Relaxed structures: TiAlN2

Films of TiAlN2 with (11-20) faces were cut to different thicknesses. Each has the bulk's composition, and bare surfaces. Indices refer to the conventional cell of the ordered crystal (R-3m). On the cubic axes of the simpler crystal in which Ti and Al aren't told apart, (11-20) is of the type {110}. The in-plane lattice was held at the bulk's, and all atoms relaxed.

The (11-20) surface of TiAlN2 (R-3m), 4.3 Å film, relaxed in r2SCAN (VASP):
12
Lattice="5.1606 -0.0004 0 -1.6374 4.7618 0 0 0 15.8975" pbc="T T F"
Ti 2.58 0 6.524
N 0.861 1.174 6.55
Al -0.819 2.381 6.603
N 2.662 3.587 6.55
Al 0 0 7.949
N 3.492 1.21 7.949
Ti 1.762 2.381 7.949
N 0.031 3.551 7.949
N 0.861 1.174 9.347
Al -0.819 2.381 9.295
N 2.662 3.587 9.347
Ti 2.58 0 9.374

The (11-20) surface of TiAlN2 (R-3m), 4.3 Å film, relaxed in PBEsol (Quantum ESPRESSO):
12
Lattice="5.1459 0 0 -1.6324 4.7472 0 0 0 15.8975" pbc="T T F"
Ti 2.573 0 6.534
N 0.872 1.167 6.545
N 2.641 3.58 6.545
Al -0.816 2.374 6.585
Al 0 0 7.949
N 3.469 1.194 7.949
Ti 1.757 2.374 7.949
N 0.045 3.553 7.949
Al -0.816 2.374 9.313
Ti 2.573 0 9.364
N 0.872 1.167 9.352
N 2.641 3.58 9.352

The (11-20) surface of TiAlN2 (R-3m), 5.8 Å film, relaxed in r2SCAN (VASP):
16
Lattice="5.1606 -0.0004 0 -1.6374 4.7618 0 0 0 17.3462" pbc="T T F"
Ti 2.58 0 6.538
Al -0.819 2.381 6.501
N 0.901 1.167 6.591
N 2.622 3.595 6.591
Al 0 0 7.834
Ti 1.762 2.381 7.803
N 3.511 1.2 7.877
N 0.013 3.561 7.877
Ti 2.58 0 9.544
N 0.831 1.18 9.469
Al -0.819 2.381 9.512
N 2.692 3.581 9.469
Al 0 0 10.845
N 3.441 1.214 10.755
Ti 1.762 2.381 10.808
N 0.082 3.547 10.755

The (11-20) surface of TiAlN2 (R-3m), 5.8 Å film, relaxed in PBEsol (Quantum ESPRESSO):
16
Lattice="5.1459 0 0 -1.6324 4.7472 0 0 0 17.3462" pbc="T T F"
Al -0.816 2.374 6.518
Ti 2.573 0 6.581
N 0.893 1.171 6.579
N 2.621 3.576 6.579
Al 0 0 7.838
Ti 1.757 2.374 7.816
N 3.495 1.194 7.886
N 0.018 3.553 7.886
Ti 2.573 0 9.53
N 0.834 1.179 9.46
Al -0.816 2.374 9.509
N 2.679 3.568 9.46
Al 0 0 10.829
N 3.437 1.203 10.767
Ti 1.757 2.374 10.765
N 0.077 3.545 10.767

The (11-20) surface of TiAlN2 (R-3m), 7.2 Å film, relaxed in r2SCAN (VASP):
20
Lattice="5.1606 -0.0004 0 -1.6374 4.7618 0 0 0 18.7949" pbc="T T F"
Ti 2.58 0 6.566
N 0.872 1.179 6.559
Al -0.819 2.381 6.59
N 2.651 3.582 6.559
Ti 1.762 2.381 7.836
Al 0 0 7.879
N 3.519 1.222 7.915
N 0.004 3.539 7.915
Ti 2.58 0 9.397
N 0.798 1.16 9.397
Al -0.819 2.381 9.397
N 2.725 3.602 9.397
Al 0 0 10.916
N 3.519 1.222 10.88
N 0.004 3.539 10.88
Ti 1.762 2.381 10.959
Ti 2.58 0 12.229
N 0.872 1.179 12.236
Al -0.819 2.381 12.205
N 2.651 3.582 12.236

The (11-20) surface of TiAlN2 (R-3m), 7.2 Å film, relaxed in PBEsol (Quantum ESPRESSO):
20
Lattice="5.1459 0 0 -1.6324 4.7472 0 0 0 18.7949" pbc="T T F"
Ti 2.573 0 6.597
N 0.879 1.177 6.553
Al -0.816 2.374 6.584
N 2.635 3.57 6.553
Al 0 0 7.878
N 3.503 1.214 7.918
Ti 1.757 2.374 7.858
N 0.01 3.533 7.918
Ti 2.573 0 9.397
N 0.802 1.159 9.397
Al -0.816 2.374 9.397
N 2.711 3.588 9.397
Al 0 0 10.917
N 3.503 1.214 10.877
Ti 1.757 2.374 10.936
N 0.01 3.533 10.877
Ti 2.573 0 12.197
N 0.879 1.177 12.242
Al -0.816 2.374 12.211
N 2.635 3.57 12.242

The (11-20) surface of TiAlN2 (R-3m), 8.7 Å film, relaxed in r2SCAN (VASP):
24
Lattice="5.1606 -0.0004 0 -1.6374 4.7618 0 0 0 20.2437" pbc="T T F"
Ti 2.58 0 6.52
Al -0.819 2.381 6.549
N 0.888 1.175 6.557
N 2.635 3.586 6.557
Al 0 0 7.836
Ti 1.762 2.381 7.843
N 3.518 1.212 7.907
N 0.006 3.55 7.907
Ti 2.58 0 9.389
N 0.805 1.16 9.404
Al -0.819 2.381 9.427
N 2.718 3.601 9.404
Al 0 0 10.816
N 3.537 1.22 10.839
N -0.013 3.541 10.839
Ti 1.762 2.381 10.855
N 0.824 1.169 12.337
N 2.699 3.593 12.337
Ti 2.58 0 12.401
Al -0.819 2.381 12.408
Al 0 0 13.695
N 3.454 1.205 13.687
Ti 1.762 2.381 13.724
N 0.069 3.556 13.687

The (11-20) surface of TiAlN2 (R-3m), 8.7 Å film, relaxed in PBEsol (Quantum ESPRESSO):
24
Lattice="5.1459 0 0 -1.6324 4.7472 0 0 0 20.2437" pbc="T T F"
Ti 2.573 0 6.57
N 0.892 1.175 6.555
Al -0.816 2.374 6.553
N 2.622 3.572 6.555
Al 0 0 7.842
N 3.501 1.205 7.913
Ti 1.757 2.374 7.877
N 0.013 3.542 7.913
Ti 2.573 0 9.405
N 0.808 1.158 9.403
Al -0.816 2.374 9.427
N 2.706 3.589 9.403
Al 0 0 10.817
N 3.522 1.216 10.84
Ti 1.757 2.374 10.839
N -0.008 3.531 10.84
N 0.829 1.168 12.33
N 2.684 3.579 12.33
Ti 2.573 0 12.367
Al -0.816 2.374 12.402
Al 0 0 13.691
N 3.438 1.198 13.689
Ti 1.757 2.374 13.674
N 0.076 3.549 13.689
